Relaxed structures: Cu2SnS3

Hydrostatic pressure was applied to Cu2SnS3. The atoms and the lattice relaxed at each pressure.

Cu2SnS3 (Cc), relaxed in OFR2 (VASP):
{"group": "Cc", "cell": {"a": 6.612, "b": 11.451, "c": 6.64, "beta": 109.66}, "sites": [["Cu", "4a", 0.0066, 0.0814, 0.0111], ["Cu", "4a", 0.4962, 0.2516, 0.0113], ["S", "4a", 0.0973, 0.0848, 0.3745], ["S", "4a", 0.1311, 0.2379, 0.8744], ["S", "4a", 0.1366, 0.4086, 0.3948], ["Sn", "4a", 0.485, 0.0931, 0.4932]]}

Cu2SnS3 (Cc), relaxed in LDA (SIESTA):
{"group": "Cc", "cell": {"a": 6.563, "b": 11.356, "c": 6.597, "beta": 109.76}, "sites": [["Cu", "4a", 0.0068, 0.0806, 0.0112], ["Cu", "4a", 0.4956, 0.2513, 0.0111], ["S", "4a", 0.0935, 0.0853, 0.3728], ["S", "4a", 0.1323, 0.235, 0.8726], ["S", "4a", 0.1392, 0.4073, 0.3982], ["Sn", "4a", 0.4853, 0.0943, 0.4934]]}

Cu2SnS3 (Cc), at 3 GPa, relaxed in PBEsol (our DFT code):
{"group": "Cc", "cell": {"a": 6.518, "b": 11.281, "c": 6.537, "beta": 109.7}, "sites": [["Cu", "4a", 0.0061, 0.0809, 0.0112], ["Cu", "4a", 0.4968, 0.2504, 0.0115], ["S", "4a", 0.0939, 0.0853, 0.3738], ["S", "4a", 0.1328, 0.2357, 0.874], ["S", "4a", 0.1387, 0.4078, 0.3965], ["Sn", "4a", 0.4846, 0.0936, 0.4922]]}

Cu2SnS3 (Cc), at 3 GPa, relaxed in r2SCAN (our DFT code):
{"group": "Cc", "cell": {"a": 6.562, "b": 11.365, "c": 6.581, "beta": 109.64}, "sites": [["Cu", "4a", 0.0055, 0.0811, 0.0104], ["Cu", "4a", 0.4972, 0.2508, 0.0114], ["S", "4a", 0.0982, 0.0852, 0.3749], ["S", "4a", 0.1315, 0.238, 0.8754], ["S", "4a", 0.1358, 0.4098, 0.3941], ["Sn", "4a", 0.4847, 0.0935, 0.4931]]}

Cu2SnS3 (Cc), at 3 GPa, relaxed in HSE06 (our DFT code):
{"group": "Cc", "cell": {"a": 6.588, "b": 11.424, "c": 6.608, "beta": 109.52}, "sites": [["Cu", "4a", 0.0028, 0.2501, 0.4885], ["Cu", "4a", 0.4921, 0.4176, 0.4885], ["S", "4a", 0.3681, 0.0864, 0.1117], ["S", "4a", 0.3707, 0.2579, 0.6227], ["S", "4a", 0.3966, 0.4147, 0.122], ["Sn", "4a", 0.0169, 0.4073, 0.0073]]}

Cu2SnS3 (Cc), at 3 GPa, relaxed in HISS (our DFT code):
{"group": "Cc", "cell": {"a": 6.568, "b": 11.393, "c": 6.581, "beta": 109.47}, "sites": [["Cu", "4a", 0.0024, 0.2495, 0.488], ["Cu", "4a", 0.4928, 0.4171, 0.4889], ["S", "4a", 0.3703, 0.0854, 0.1142], ["S", "4a", 0.3712, 0.2562, 0.6213], ["S", "4a", 0.3938, 0.4151, 0.121], ["Sn", "4a", 0.0167, 0.4079, 0.0072]]}

Cu2SnS3 (Cc), at 3 GPa, relaxed in LDA (SIESTA):
{"group": "Cc", "cell": {"a": 6.493, "b": 11.231, "c": 6.522, "beta": 109.76}, "sites": [["Cu", "4a", 0.0073, 0.0798, 0.0119], ["Cu", "4a", 0.496, 0.2496, 0.0113], ["S", "4a", 0.0921, 0.0862, 0.3729], ["S", "4a", 0.1328, 0.2337, 0.8725], ["S", "4a", 0.1398, 0.4082, 0.3981], ["Sn", "4a", 0.4846, 0.0952, 0.4926]]}

Cu2SnS3 (Cc), at 6 GPa, relaxed in PBEsol (our DFT code):
{"group": "Cc", "cell": {"a": 6.456, "b": 11.169, "c": 6.468, "beta": 109.71}, "sites": [["Cu", "4a", 0.0063, 0.0801, 0.0118], ["Cu", "4a", 0.4975, 0.2487, 0.0121], ["S", "4a", 0.0923, 0.0863, 0.3739], ["S", "4a", 0.1337, 0.2344, 0.8743], ["S", "4a", 0.1392, 0.4087, 0.3962], ["Sn", "4a", 0.4837, 0.0944, 0.491]]}

Cu2SnS3 (Cc), at 6 GPa, relaxed in r2SCAN (our DFT code):
{"group": "Cc", "cell": {"a": 6.497, "b": 11.244, "c": 6.511, "beta": 109.67}, "sites": [["Cu", "4a", 0.0055, 0.0806, 0.0107], ["Cu", "4a", 0.4978, 0.2494, 0.0116], ["S", "4a", 0.0966, 0.0859, 0.3748], ["S", "4a", 0.1324, 0.2367, 0.8753], ["S", "4a", 0.1365, 0.4104, 0.3944], ["Sn", "4a", 0.4841, 0.0943, 0.4925]]}

Cu2SnS3 (Cc), at 6 GPa, relaxed in HSE06 (our DFT code):
{"group": "Cc", "cell": {"a": 6.516, "b": 11.294, "c": 6.536, "beta": 109.6}, "sites": [["Cu", "4a", 0.0019, 0.2518, 0.4883], ["Cu", "4a", 0.4925, 0.4182, 0.4881], ["S", "4a", 0.3669, 0.0863, 0.1111], ["S", "4a", 0.3698, 0.2595, 0.623], ["S", "4a", 0.3988, 0.414, 0.1222], ["Sn", "4a", 0.0173, 0.4066, 0.008]]}

Cu2SnS3 (Cc), at 6 GPa, relaxed in HISS (our DFT code):
{"group": "Cc", "cell": {"a": 6.5, "b": 11.269, "c": 6.513, "beta": 109.56}, "sites": [["Cu", "4a", 0.0015, 0.2512, 0.4881], ["Cu", "4a", 0.4936, 0.4179, 0.4887], ["S", "4a", 0.369, 0.0854, 0.1132], ["S", "4a", 0.3702, 0.2579, 0.6216], ["S", "4a", 0.396, 0.4144, 0.1214], ["Sn", "4a", 0.0169, 0.4071, 0.0077]]}

Cu2SnS3 (Cc), at 6 GPa, relaxed in LDA (SIESTA):
{"group": "Cc", "cell": {"a": 6.431, "b": 11.125, "c": 6.457, "beta": 109.76}, "sites": [["Cu", "4a", 0.0078, 0.0787, 0.0125], ["Cu", "4a", 0.4965, 0.2477, 0.0119], ["S", "4a", 0.0908, 0.0875, 0.3731], ["S", "4a", 0.1334, 0.2322, 0.8725], ["S", "4a", 0.1403, 0.4094, 0.3976], ["Sn", "4a", 0.4839, 0.0962, 0.4916]]}

Cu2SnS3 (Cc), at 9 GPa, relaxed in PBEsol (our DFT code):
{"group": "Cc", "cell": {"a": 6.402, "b": 11.072, "c": 6.406, "beta": 109.74}, "sites": [["Cu", "4a", 0.0065, 0.0788, 0.0122], ["Cu", "4a", 0.4985, 0.2464, 0.0132], ["S", "4a", 0.0907, 0.0878, 0.3741], ["S", "4a", 0.1349, 0.2327, 0.875], ["S", "4a", 0.1396, 0.4101, 0.3954], ["Sn", "4a", 0.4826, 0.0956, 0.4894]]}

Cu2SnS3 (Cc), at 9 GPa, relaxed in OFR2 (VASP):
{"group": "Cc", "cell": {"a": 6.415, "b": 11.1, "c": 6.416, "beta": 109.72}, "sites": [["Cu", "4a", 0.0069, 0.0783, 0.0122], ["Cu", "4a", 0.4982, 0.2456, 0.0128], ["S", "4a", 0.0925, 0.0884, 0.3749], ["S", "4a", 0.1339, 0.2333, 0.8753], ["S", "4a", 0.1387, 0.4117, 0.3944], ["Sn", "4a", 0.4825, 0.0961, 0.4898]]}

Cu2SnS3 (Cc), at 9 GPa, relaxed in r2SCAN (our DFT code):
{"group": "Cc", "cell": {"a": 6.44, "b": 11.143, "c": 6.447, "beta": 109.68}, "sites": [["Cu", "4a", 0.0054, 0.0797, 0.011], ["Cu", "4a", 0.4988, 0.2477, 0.0124], ["S", "4a", 0.095, 0.0869, 0.3747], ["S", "4a", 0.1335, 0.2354, 0.8758], ["S", "4a", 0.137, 0.4112, 0.3941], ["Sn", "4a", 0.4832, 0.0952, 0.4913]]}

Cu2SnS3 (Cc), at 9 GPa, relaxed in HSE06 (our DFT code):
{"group": "Cc", "cell": {"a": 6.454, "b": 11.185, "c": 6.473, "beta": 109.66}, "sites": [["Cu", "4a", 0.0012, 0.2538, 0.488], ["Cu", "4a", 0.4926, 0.4194, 0.4876], ["S", "4a", 0.3658, 0.0856, 0.1108], ["S", "4a", 0.369, 0.2613, 0.6231], ["S", "4a", 0.4009, 0.4128, 0.1223], ["Sn", "4a", 0.0178, 0.4055, 0.0088]]}

Cu2SnS3 (Cc), at 9 GPa, relaxed in HISS (our DFT code):
{"group": "Cc", "cell": {"a": 6.441, "b": 11.166, "c": 6.456, "beta": 109.61}, "sites": [["Cu", "4a", 0.0006, 0.2527, 0.4875], ["Cu", "4a", 0.4943, 0.419, 0.4887], ["S", "4a", 0.3681, 0.0851, 0.1125], ["S", "4a", 0.369, 0.2598, 0.6217], ["S", "4a", 0.398, 0.4135, 0.1221], ["Sn", "4a", 0.0171, 0.406, 0.0081]]}

Cu2SnS3 (Cc), at 9 GPa, relaxed in LDA (SIESTA):
{"group": "Cc", "cell": {"a": 6.379, "b": 11.032, "c": 6.398, "beta": 109.79}, "sites": [["Cu", "4a", 0.0081, 0.0771, 0.0129], ["Cu", "4a", 0.4972, 0.2455, 0.0127], ["S", "4a", 0.0894, 0.0892, 0.3732], ["S", "4a", 0.1341, 0.2305, 0.8728], ["S", "4a", 0.1408, 0.411, 0.3972], ["Sn", "4a", 0.4831, 0.0975, 0.4905]]}
